Relaxed structures: Cs2AgCl7

Films of Cs2AgCl7 with (010) faces were cut to different thicknesses. Each has the bulk's composition, and bare surfaces. Indices refer to the conventional cell of the ordered crystal (C2/m). On the tetragonal axes of the simpler crystal in which Ag and Cs aren't told apart, (010) is of the type {100}. The in-plane lattice was held at the bulk's, and all atoms relaxed.

Cs2AgCl7 (I4/mmm), relaxed in PBEsol:
{"group": "I4/mmm", "cell": {"a": 7.562, "c": 10.394}, "sites": [["Ag", "2a", 0, 0, 0], ["Cl", "2b", 0, 0, 0.5], ["Cl", "4e", 0, 0, 0.2808], ["Cl", "8h", 0.2165, 0.2165, 0], ["Cs", "4d", 0, 0.5, 0.25]]}

Cs2AgCl7 (started in I4/mmm), relaxed in r2SCAN+D4:
{"group": "C2/m", "cell": {"a": 12.96, "b": 7.64, "c": 7.646, "beta": 126.15}, "sites": [["Ag", "2a", 0, 0, 0], ["Cl", "2d", 0, 0.5, 0.5], ["Cl", "4i", 0.2187, 0.5, 0.7186], ["Cl", "8j", 0, 0.2154, 0.2152], ["Cs", "4i", 0.2499, 0, 0.7499]]}

The (010) surface of Cs2AgCl7 (I4/mmm), 3.8 Å film, relaxed in HSE06:
10
Lattice="10.8131 0.0044 0 -0.0083 7.8239 0 0 0 16.2757" pbc="T T F"
Cl 5.496 2.265 6.523
Cl 5.309 5.563 6.523
Cs 3.112 0.001 8.138
Cs 7.701 0.003 8.138
Cl 2.187 3.302 8.138
Cl -0.004 3.912 8.138
Ag 5.402 3.914 8.138
Cl 8.618 4.527 8.138
Cl 5.496 2.265 9.753
Cl 5.309 5.563 9.753

The (010) surface of Cs2AgCl7 (I4/mmm), 3.8 Å film, relaxed in PBEsol:
10
Lattice="10.3944 0.0014 0 -0.0101 7.5635 0 0 0 16.2757" pbc="T T F"
Cl 5.253 2.13 6.523
Cl 5.132 5.435 6.523
Cs 7.447 0.01 8.138
Cl 2.238 3.343 8.138
Cl -0.005 3.782 8.138
Ag 5.192 3.782 8.138
Cl 8.147 4.222 8.138
Cs 2.937 7.554 8.138
Cl 5.253 2.13 9.753
Cl 5.132 5.435 9.753

The (010) surface of Cs2AgCl7 (I4/mmm), 3.8 Å film, relaxed in r2SCAN:
10
Lattice="10.5408 0.0048 0 -0.0078 7.6979 0 0 0 16.2757" pbc="T T F"
Cl 5.331 2.186 6.51
Cl 5.202 5.517 6.51
Cs 2.975 0.003 8.138
Cl 2.267 3.467 8.138
Cl -0.004 3.849 8.138
Ag 5.266 3.851 8.138
Cl 8.266 4.236 8.138
Cs 7.558 7.7 8.138
Cl 5.331 2.186 9.766
Cl 5.202 5.517 9.766

The (010) surface of Cs2AgCl7 (I4/mmm), 7.6 Å film, relaxed in HSE06:
20
Lattice="10.8131 0.0044 0 -0.0083 7.8239 0 0 0 20.0556" pbc="T T F"
Cl 5.405 2.24 6.472
Cl 5.4 5.589 6.472
Cl -0.004 3.912 8.039
Cl 2.264 3.907 8.11
Ag 5.402 3.914 8.053
Cl 8.541 3.922 8.11
Cs 2.95 0.002 8.324
Cs 7.864 0.003 8.324
Cl 5.406 2.305 9.712
Cl 5.399 5.523 9.712
Cl 10.81 1.614 10.343
Cl -0.005 6.215 10.343
Cs 2.453 3.913 11.731
Cs 8.352 3.916 11.731
Cl 3.138 0.007 11.946
Cl 7.666 7.821 11.946
Ag 0 0 12.002
Cl 5.407 0.002 12.016
Cl -0.003 1.674 13.584
Cl -0.005 6.15 13.584

The (010) surface of Cs2AgCl7 (I4/mmm), 7.6 Å film, relaxed in PBEsol:
20
Lattice="10.3944 0.0014 0 -0.0101 7.5635 0 0 0 20.0556" pbc="T T F"
Cl 5.194 2.089 6.608
Cl 5.191 5.475 6.608
Cl -0.005 3.782 8.079
Cl 2.271 3.782 8.138
Cl 8.113 3.783 8.138
Ag 5.192 3.782 8.188
Cs 7.563 0.003 8.356
Cs 2.821 7.562 8.356
Cl 5.194 2.174 9.856
Cl 5.19 5.391 9.856
Cl -0.002 1.608 10.199
Cl -0.008 5.955 10.199
Cs 2.361 3.784 11.699
Cs 8.023 3.781 11.699
Ag 0 0 11.868
Cl 2.921 0 11.917
Cl 7.473 0.001 11.917
Cl 5.197 0.001 11.977
Cl -0.001 1.693 13.447
Cl -0.009 5.871 13.447

The (010) surface of Cs2AgCl7 (I4/mmm), 7.6 Å film, relaxed in r2SCAN:
20
Lattice="10.5408 0.0048 0 -0.0078 7.6979 0 0 0 20.0556" pbc="T T F"
Cl 5.268 2.153 6.526
Cl 5.265 5.549 6.526
Cl -0.004 3.849 8.032
Cl 2.29 3.849 8.111
Ag 5.266 3.851 8.118
Cl 8.243 3.854 8.111
Cs 7.698 0.004 8.319
Cs 2.835 7.698 8.319
Cl 5.268 2.23 9.796
Cl 5.265 5.473 9.796
Cl -0.002 1.621 10.259
Cl -0.006 6.076 10.259
Cs 2.424 3.851 11.737
Cs 8.109 3.852 11.737
Ag 0 0 11.937
Cl 2.976 0.003 11.945
Cl 7.557 7.7 11.945
Cl 5.27 0.002 12.024
Cl -0.002 1.698 13.529
Cl -0.006 6 13.529

The (010) surface of Cs2AgCl7 (I4/mmm), 11.3 Å film, relaxed in HSE06:
30
Lattice="10.8131 0.0044 0 -0.0083 7.8239 0 0 0 23.8355" pbc="T T F"
Cl 5.404 2.242 6.373
Cl 5.4 5.587 6.373
Cl -0.004 3.912 8.018
Ag 5.402 3.914 7.954
Cl 2.264 3.909 8.102
Cl 8.54 3.919 8.102
Cs 7.89 0.005 8.221
Cs 2.915 7.823 8.221
Cl 5.404 2.298 9.608
Cl 5.401 5.53 9.608
Cl -0.002 1.624 10.284
Cl -0.006 6.2 10.284
Ag 0 0 11.918
Cl 5.407 0.002 11.918
Cl 7.672 0.006 11.918
Cs 2.65 3.912 11.918
Cs 8.155 3.916 11.918
Cl 3.133 7.823 11.918
Cl -0.002 1.624 13.552
Cl -0.006 6.2 13.552
Cl 5.404 2.298 14.228
Cl 5.401 5.53 14.228
Cs 7.89 0.005 15.614
Cs 2.915 7.823 15.614
Cl 2.264 3.909 15.734
Cl 8.54 3.919 15.734
Cl -0.004 3.912 15.817
Ag 5.402 3.914 15.881
Cl 5.404 2.242 17.462
Cl 5.4 5.587 17.462

The (010) surface of Cs2AgCl7 (I4/mmm), 11.3 Å film, relaxed in PBEsol:
30
Lattice="10.3944 0.0014 0 -0.0101 7.5635 0 0 0 23.8355" pbc="T T F"
Cl 5.194 2.092 6.552
Cl 5.191 5.473 6.552
Cl -0.005 3.782 8.121
Ag 5.192 3.782 8.128
Cl 2.271 3.781 8.199
Cl 8.113 3.784 8.199
Cs 7.604 0.004 8.322
Cs 2.781 7.561 8.322
Cl 5.194 2.169 9.789
Cl 5.191 5.396 9.789
Cl -0.002 1.632 10.27
Cl -0.008 5.932 10.27
Ag 0 0 11.918
Cl 5.197 0.001 11.918
Cl 7.472 0.003 11.918
Cs 2.519 3.782 11.918
Cs 7.865 3.783 11.918
Cl 2.913 7.562 11.918
Cl -0.002 1.632 13.565
Cl -0.008 5.932 13.565
Cl 5.194 2.169 14.046
Cl 5.191 5.396 14.046
Cs 7.604 0.004 15.514
Cs 2.781 7.561 15.514
Cl 2.271 3.781 15.636
Cl 8.113 3.784 15.636
Cl -0.005 3.782 15.715
Ag 5.192 3.782 15.707
Cl 5.194 2.092 17.284
Cl 5.191 5.473 17.284

The (010) surface of Cs2AgCl7 (I4/mmm), 11.3 Å film, relaxed in r2SCAN:
30
Lattice="10.5408 0.0048 0 -0.0078 7.6979 0 0 0 23.8355" pbc="T T F"
Cl 5.268 2.155 6.452
Cl 5.265 5.548 6.452
Cl -0.004 3.849 8.038
Ag 5.266 3.851 8.043
Cl 2.29 3.85 8.132
Cl 8.243 3.853 8.132
Cs 7.725 0.005 8.254
Cs 2.808 7.698 8.254
Cl 5.268 2.227 9.715
Cl 5.265 5.476 9.715
Cl -0.001 1.643 10.265
Cl -0.006 6.055 10.265
Ag 0 0 11.918
Cl 5.27 0.002 11.918
Cl 7.56 0.004 11.918
Cs 2.584 3.85 11.918
Cs 7.949 3.853 11.918
Cl 2.973 7.698 11.918
Cl -0.001 1.643 13.57
Cl -0.006 6.055 13.57
Cl 5.268 2.227 14.12
Cl 5.265 5.476 14.12
Cs 7.725 0.005 15.582
Cs 2.808 7.698 15.582
Cl 2.29 3.85 15.704
Cl 8.243 3.853 15.704
Cl -0.004 3.849 15.797
Ag 5.266 3.851 15.793
Cl 5.268 2.155 17.384
Cl 5.265 5.548 17.384

The (010) surface of Cs2AgCl7 (I4/mmm), 15.1 Å film, relaxed in HSE06:
40
Lattice="10.8131 0.0044 0 -0.0083 7.8239 0 0 0 27.6154" pbc="T T F"
Cl 5.405 2.241 6.308
Cl 5.4 5.588 6.308
Ag 5.402 3.914 7.888
Cl -0.004 3.912 7.96
Cl 2.264 3.906 8.041
Cl 8.541 3.923 8.041
Cs 2.926 0.001 8.175
Cs 7.887 0.003 8.175
Cl 5.405 2.298 9.542
Cl 5.4 5.53 9.542
Cl -0.002 1.621 10.216
Cl -0.006 6.203 10.216
Cl 5.407 0.002 11.849
Cs 2.674 3.913 11.809
Cs 8.131 3.915 11.809
Ag 0 0 11.85
Cl 3.141 0.001 11.852
Cl 7.672 0.003 11.852
Cl -0.002 1.631 13.477
Cl -0.007 6.193 13.477
Cl 5.404 2.283 14.138
Cl 5.401 5.545 14.138
Cs 2.728 0.001 15.806
Cs 8.085 0.003 15.806
Cl -0.004 3.912 15.766
Cl 2.261 3.913 15.764
Ag 5.402 3.914 15.765
Cl 8.543 3.915 15.764
Cl 5.405 2.293 17.4
Cl 5.4 5.535 17.4
Cl -0.003 1.616 18.073
Cl -0.006 6.208 18.073
Cs 2.476 3.913 19.44
Cs 8.329 3.915 19.44
Cl 3.138 0.008 19.574
Cl 7.667 7.82 19.574
Ag 0 0 19.727
Cl 5.407 0.002 19.655
Cl -0.003 1.673 21.308
Cl -0.005 6.15 21.308

The (010) surface of Cs2AgCl7 (I4/mmm), 15.1 Å film, relaxed in PBEsol:
40
Lattice="10.3944 0.0014 0 -0.0101 7.5635 0 0 0 27.6154" pbc="T T F"
Cl 5.193 2.091 6.553
Cl 5.191 5.474 6.553
Cl -0.005 3.782 8.126
Ag 5.192 3.782 8.13
Cl 2.271 3.783 8.2
Cl 8.113 3.782 8.2
Cs 7.598 0.004 8.328
Cs 2.786 7.561 8.328
Cl 5.193 2.168 9.793
Cl 5.191 5.397 9.793
Cl -0.001 1.629 10.243
Cl -0.009 5.935 10.243
Ag 0 0 11.888
Cl 5.197 0.001 11.917
Cl 7.471 0.003 11.926
Cs 2.561 3.782 11.9
Cs 7.823 3.782 11.9
Cl 2.913 7.562 11.926
Cl -0.001 1.639 13.527
Cl -0.009 5.924 13.527
Cl 5.193 2.143 14.088
Cl 5.191 5.422 14.088
Cs 2.631 0 15.715
Cs 7.764 0.001 15.715
Cl -0.005 3.782 15.698
Cl 2.269 3.784 15.689
Ag 5.192 3.782 15.728
Cl 8.116 3.781 15.689
Cl 5.194 2.153 17.373
Cl 5.191 5.411 17.373
Cl -0.001 1.614 17.822
Cl -0.009 5.949 17.822
Cs 2.396 3.785 19.287
Cs 7.989 3.78 19.287
Cl 2.921 0 19.416
Cl 7.473 0.002 19.416
Ag 0 0 19.485
Cl 5.197 0.001 19.49
Cl -0.001 1.692 21.062
Cl 10.385 5.873 21.062

The (010) surface of Cs2AgCl7 (I4/mmm), 15.1 Å film, relaxed in r2SCAN:
40
Lattice="10.5408 0.0048 0 -0.0078 7.6979 0 0 0 27.6154" pbc="T T F"
Cl 5.268 2.154 6.424
Cl 5.265 5.548 6.424
Cl -0.004 3.849 8.003
Ag 5.266 3.851 8.014
Cl 2.29 3.85 8.096
Cl 8.243 3.853 8.096
Cs 7.721 0.005 8.232
Cs 2.812 7.698 8.232
Cl 5.268 2.226 9.688
Cl 5.265 5.476 9.688
Cl -0.001 1.642 10.21
Cl -0.007 6.056 10.21
Ag 0 0 11.861
Cl 5.27 0.002 11.893
Cl 7.56 0.004 11.904
Cs 2.61 3.85 11.864
Cs 7.923 3.852 11.864
Cl 2.973 7.698 11.904
Cl -0.001 1.647 13.508
Cl -0.007 6.051 13.508
Cl 5.268 2.204 14.107
Cl 5.265 5.499 14.107
Cl -0.004 3.849 15.722
Cl 2.285 3.851 15.712
Cl 8.248 3.852 15.712
Cs 2.657 0.001 15.751
Cs 7.884 0.004 15.751
Ag 5.266 3.851 15.755
Cl 5.268 2.21 17.405
Cl 5.265 5.493 17.405
Cl -0.001 1.625 17.927
Cl -0.007 6.073 17.927
Cs 2.446 3.851 19.383
Cs 8.087 3.851 19.383
Cl 2.977 0.001 19.519
Cl 7.564 0.004 19.519
Ag 0 0 19.601
Cl 5.27 0.002 19.612
Cl -0.001 1.697 21.191
Cl -0.007 6.001 21.191

The (010) surface of Cs2AgCl7 (I4/mmm), 15.1 Å film, relaxed in r2SCAN+D4:
40
Lattice="10.4648 0.0062 0 -0.0067 7.6444 0 0 0 27.6154" pbc="T T F"
Cl 5.231 2.126 6.453
Cl 5.227 5.525 6.453
Cl -0.003 3.822 8.018
Ag 5.229 3.825 8.043
Cl 2.286 3.821 8.12
Cl 8.172 3.829 8.12
Cs 2.783 0.001 8.245
Cs 7.682 0.005 8.245
Cl 5.231 2.203 9.718
Cl 5.227 5.448 9.718
Cl -0.002 1.643 10.228
Cl -0.005 6.002 10.228
Ag 0 0 11.877
Cl 2.948 0.002 11.913
Cl 5.232 0.003 11.903
Cl 7.517 0.004 11.913
Cs 2.596 3.824 11.879
Cs 7.862 3.827 11.879
Cl -0.001 1.645 13.525
Cl -0.005 5.999 13.525
Cl 5.231 2.18 14.091
Cl 5.228 5.471 14.091
Cs 2.633 0.002 15.737
Cs 7.831 0.005 15.737
Cl -0.003 3.822 15.713
Cl 2.281 3.823 15.702
Ag 5.229 3.825 15.738
Cl 8.177 3.827 15.702
Cl 5.231 2.183 17.387
Cl 5.227 5.468 17.387
Cl -0.002 1.623 17.897
Cl -0.005 6.022 17.897
Cs 2.446 3.824 19.37
Cs 8.012 3.826 19.37
Cl 2.943 0.004 19.495
Cl 7.515 7.647 19.495
Ag 0 0 19.572
Cl 5.232 0.003 19.597
Cl -0.002 1.699 21.162
Cl -0.005 5.945 21.162
